Relaxed structures: YTlSSe

A uniaxial stress strained YTlSSe along [0001]. Positive strain is tensile. Indices refer to the conventional cell of the ordered crystal (P-6m2). The atoms and the rest of the lattice relaxed, so that the only stress is the imposed one.

YTlSSe (P-6m2), relaxed in PBEsol (our DFT code):
{"group": "P-6m2", "cell": {"a": 4.021, "c": 15.053}, "sites": [["S", "2g", 0, 0, 0.1457], ["Se", "2i", "2/3", "1/3", 0.3505], ["Tl", "1b", 0, 0, 0.5], ["Tl", "1e", "2/3", "1/3", 0], ["Y", "2h", "1/3", "2/3", 0.2419]]}

YTlSSe (P-6m2), relaxed in WC (GPAW):
{"group": "P-6m2", "cell": {"a": 4.017, "c": 15.032}, "sites": [["S", "2g", 0, 0, 0.1455], ["Se", "2i", "2/3", "1/3", 0.3507], ["Tl", "1b", 0, 0, 0.5], ["Tl", "1e", "2/3", "1/3", 0], ["Y", "2h", "1/3", "2/3", 0.2418]]}

YTlSSe (P-6m2), relaxed in LC-ωPBE (our DFT code):
{"group": "P-6m2", "cell": {"a": 4.063, "c": 15.305}, "sites": [["S", "2g", 0, 0, 0.1479], ["Se", "2i", "2/3", "1/3", 0.348], ["Tl", "1b", 0, 0, 0.5], ["Tl", "1e", "2/3", "1/3", 0], ["Y", "2h", "1/3", "2/3", 0.2426]]}

YTlSSe (P-6m2), relaxed in HSE06 (our DFT code):
{"group": "P-6m2", "cell": {"a": 4.084, "c": 15.326}, "sites": [["S", "2g", 0, 0, 0.148], ["Se", "2i", "2/3", "1/3", 0.3481], ["Tl", "1b", 0, 0, 0.5], ["Tl", "1e", "2/3", "1/3", 0], ["Y", "2h", "1/3", "2/3", 0.2422]]}

YTlSSe (P-6m2), relaxed in LDA (CP2K):
{"group": "P-6m2", "cell": {"a": 3.975, "c": 14.902}, "sites": [["S", "2g", 0, 0, 0.1455], ["Se", "2i", "2/3", "1/3", 0.351], ["Tl", "1b", 0, 0, 0.5], ["Tl", "1e", "2/3", "1/3", 0], ["Y", "2h", "1/3", "2/3", 0.242]]}

YTlSSe (P-6m2), -1.2% uniaxial strain along [0001], relaxed in r2SCAN (our DFT code):
{"group": "P-6m2", "cell": {"a": 4.096, "c": 15.123}, "sites": [["S", "2g", 0, 0, 0.1469], ["Se", "2i", "2/3", "1/3", 0.3488], ["Tl", "1b", 0, 0, 0.5], ["Tl", "1e", "2/3", "1/3", 0], ["Y", "2h", "1/3", "2/3", 0.242]]}

YTlSSe (P-6m2), -1.2% uniaxial strain along [0001], relaxed in PBEsol (our DFT code):
{"group": "P-6m2", "cell": {"a": 4.035, "c": 14.873}, "sites": [["S", "2g", 0, 0, 0.1454], ["Se", "2i", "2/3", "1/3", 0.3507], ["Tl", "1b", 0, 0, 0.5], ["Tl", "1e", "2/3", "1/3", 0], ["Y", "2h", "1/3", "2/3", 0.2418]]}

YTlSSe (P-6m2), -1.2% uniaxial strain along [0001], relaxed in WC (GPAW):
{"group": "P-6m2", "cell": {"a": 4.032, "c": 14.852}, "sites": [["S", "2g", 0, 0, 0.1452], ["Se", "2i", "2/3", "1/3", 0.3509], ["Tl", "1b", 0, 0, 0.5], ["Tl", "1e", "2/3", "1/3", 0], ["Y", "2h", "1/3", "2/3", 0.2417]]}

YTlSSe (P-6m2), -1.2% uniaxial strain along [0001], relaxed in LC-ωPBE (our DFT code):
{"group": "P-6m2", "cell": {"a": 4.076, "c": 15.121}, "sites": [["S", "2g", 0, 0, 0.1475], ["Se", "2i", "2/3", "1/3", 0.3483], ["Tl", "1b", 0, 0, 0.5], ["Tl", "1e", "2/3", "1/3", 0], ["Y", "2h", "1/3", "2/3", 0.2425]]}

YTlSSe (P-6m2), -1.2% uniaxial strain along [0001], relaxed in HSE06 (our DFT code):
{"group": "P-6m2", "cell": {"a": 4.096, "c": 15.142}, "sites": [["S", "2g", 0, 0, 0.1476], ["Se", "2i", "2/3", "1/3", 0.3484], ["Tl", "1b", 0, 0, 0.5], ["Tl", "1e", "2/3", "1/3", 0], ["Y", "2h", "1/3", "2/3", 0.2421]]}

YTlSSe (P-6m2), -2.4% uniaxial strain along [0001], relaxed in r2SCAN (our DFT code):
{"group": "P-6m2", "cell": {"a": 4.11, "c": 14.939}, "sites": [["S", "2g", 0, 0, 0.1466], ["Se", "2i", "2/3", "1/3", 0.349], ["Tl", "1b", 0, 0, 0.5], ["Tl", "1e", "2/3", "1/3", 0], ["Y", "2h", "1/3", "2/3", 0.2419]]}

YTlSSe (P-6m2), -2.4% uniaxial strain along [0001], relaxed in PBEsol (our DFT code):
{"group": "P-6m2", "cell": {"a": 4.051, "c": 14.692}, "sites": [["S", "2g", 0, 0, 0.1452], ["Se", "2i", "2/3", "1/3", 0.3509], ["Tl", "1b", 0, 0, 0.5], ["Tl", "1e", "2/3", "1/3", 0], ["Y", "2h", "1/3", "2/3", 0.2416]]}

YTlSSe (P-6m2), -2.4% uniaxial strain along [0001], relaxed in WC (GPAW):
{"group": "P-6m2", "cell": {"a": 4.047, "c": 14.672}, "sites": [["S", "2g", 0, 0, 0.145], ["Se", "2i", "2/3", "1/3", 0.3511], ["Tl", "1b", 0, 0, 0.5], ["Tl", "1e", "2/3", "1/3", 0], ["Y", "2h", "1/3", "2/3", 0.2416]]}

YTlSSe (P-6m2), -2.4% uniaxial strain along [0001], relaxed in LC-ωPBE (our DFT code):
{"group": "P-6m2", "cell": {"a": 4.089, "c": 14.938}, "sites": [["S", "2g", 0, 0, 0.1471], ["Se", "2i", "2/3", "1/3", 0.3486], ["Tl", "1b", 0, 0, 0.5], ["Tl", "1e", "2/3", "1/3", 0], ["Y", "2h", "1/3", "2/3", 0.2424]]}

YTlSSe (P-6m2), -2.4% uniaxial strain along [0001], relaxed in HSE06 (our DFT code):
{"group": "P-6m2", "cell": {"a": 4.11, "c": 14.958}, "sites": [["S", "2g", 0, 0, 0.1473], ["Se", "2i", "2/3", "1/3", 0.3487], ["Tl", "1b", 0, 0, 0.5], ["Tl", "1e", "2/3", "1/3", 0], ["Y", "2h", "1/3", "2/3", 0.242]]}

YTlSSe (P-6m2), -3.6% uniaxial strain along [0001], relaxed in r2SCAN (our DFT code):
{"group": "P-6m2", "cell": {"a": 4.125, "c": 14.756}, "sites": [["S", "2g", 0, 0, 0.1463], ["Se", "2i", "2/3", "1/3", 0.3493], ["Tl", "1b", 0, 0, 0.5], ["Tl", "1e", "2/3", "1/3", 0], ["Y", "2h", "1/3", "2/3", 0.2418]]}

YTlSSe (P-6m2), -3.6% uniaxial strain along [0001], relaxed in PBEsol (our DFT code):
{"group": "P-6m2", "cell": {"a": 4.067, "c": 14.511}, "sites": [["S", "2g", 0, 0, 0.1449], ["Se", "2i", "2/3", "1/3", 0.351], ["Tl", "1b", 0, 0, 0.5], ["Tl", "1e", "2/3", "1/3", 0], ["Y", "2h", "1/3", "2/3", 0.2414]]}

YTlSSe (P-6m2), -3.6% uniaxial strain along [0001], relaxed in WC (GPAW):
{"group": "P-6m2", "cell": {"a": 4.064, "c": 14.492}, "sites": [["S", "2g", 0, 0, 0.1447], ["Se", "2i", "2/3", "1/3", 0.3512], ["Tl", "1b", 0, 0, 0.5], ["Tl", "1e", "2/3", "1/3", 0], ["Y", "2h", "1/3", "2/3", 0.2414]]}

YTlSSe (P-6m2), -3.6% uniaxial strain along [0001], relaxed in LC-ωPBE (our DFT code):
{"group": "P-6m2", "cell": {"a": 4.103, "c": 14.754}, "sites": [["S", "2g", 0, 0, 0.1468], ["Se", "2i", "2/3", "1/3", 0.3488], ["Tl", "1b", 0, 0, 0.5], ["Tl", "1e", "2/3", "1/3", 0], ["Y", "2h", "1/3", "2/3", 0.2422]]}

YTlSSe (P-6m2), -3.6% uniaxial strain along [0001], relaxed in HSE06 (our DFT code):
{"group": "P-6m2", "cell": {"a": 4.124, "c": 14.774}, "sites": [["S", "2g", 0, 0, 0.147], ["Se", "2i", "2/3", "1/3", 0.3489], ["Tl", "1b", 0, 0, 0.5], ["Tl", "1e", "2/3", "1/3", 0], ["Y", "2h", "1/3", "2/3", 0.2419]]}

YTlSSe (P-6m2), -3.6% uniaxial strain along [0001], relaxed in LDA (CP2K):
{"group": "P-6m2", "cell": {"a": 4.023, "c": 14.365}, "sites": [["S", "2g", 0, 0, 0.1448], ["Se", "2i", "2/3", "1/3", 0.3515], ["Tl", "1b", 0, 0, 0.5], ["Tl", "1e", "2/3", "1/3", 0], ["Y", "2h", "1/3", "2/3", 0.2415]]}

YTlSSe (P-6m2), -3.6% uniaxial strain along [0001], other dimensions held, relaxed in r2SCAN (our DFT code):
{"group": "P-6m2", "cell": {"a": 4.083, "c": 14.756}, "sites": [["S", "2g", 0, 0, 0.1456], ["Se", "2i", "2/3", "1/3", 0.35], ["Tl", "1b", 0, 0, 0.5], ["Tl", "1e", "2/3", "1/3", 0], ["Y", "2h", "1/3", "2/3", 0.2418]]}

YTlSSe (P-6m2), -3.6% uniaxial strain along [0001], other dimensions held, relaxed in PBEsol (our DFT code):
{"group": "P-6m2", "cell": {"a": 4.021, "c": 14.511}, "sites": [["S", "2g", 0, 0, 0.144], ["Se", "2i", "2/3", "1/3", 0.3519], ["Tl", "1b", 0, 0, 0.5], ["Tl", "1e", "2/3", "1/3", 0], ["Y", "2h", "1/3", "2/3", 0.2415]]}

YTlSSe (P-6m2), -3.6% uniaxial strain along [0001], other dimensions held, relaxed in WC (GPAW):
{"group": "P-6m2", "cell": {"a": 4.017, "c": 14.492}, "sites": [["S", "2g", 0, 0, 0.1438], ["Se", "2i", "2/3", "1/3", 0.3521], ["Tl", "1b", 0, 0, 0.5], ["Tl", "1e", "2/3", "1/3", 0], ["Y", "2h", "1/3", "2/3", 0.2414]]}

YTlSSe (P-6m2), -3.6% uniaxial strain along [0001], other dimensions held, relaxed in LC-ωPBE (our DFT code):
{"group": "P-6m2", "cell": {"a": 4.063, "c": 14.754}, "sites": [["S", "2g", 0, 0, 0.1461], ["Se", "2i", "2/3", "1/3", 0.3495], ["Tl", "1b", 0, 0, 0.5], ["Tl", "1e", "2/3", "1/3", 0], ["Y", "2h", "1/3", "2/3", 0.2422]]}

YTlSSe (P-6m2), -3.6% uniaxial strain along [0001], other dimensions held, relaxed in HSE06 (our DFT code):
{"group": "P-6m2", "cell": {"a": 4.084, "c": 14.774}, "sites": [["S", "2g", 0, 0, 0.1462], ["Se", "2i", "2/3", "1/3", 0.3497], ["Tl", "1b", 0, 0, 0.5], ["Tl", "1e", "2/3", "1/3", 0], ["Y", "2h", "1/3", "2/3", 0.2419]]}
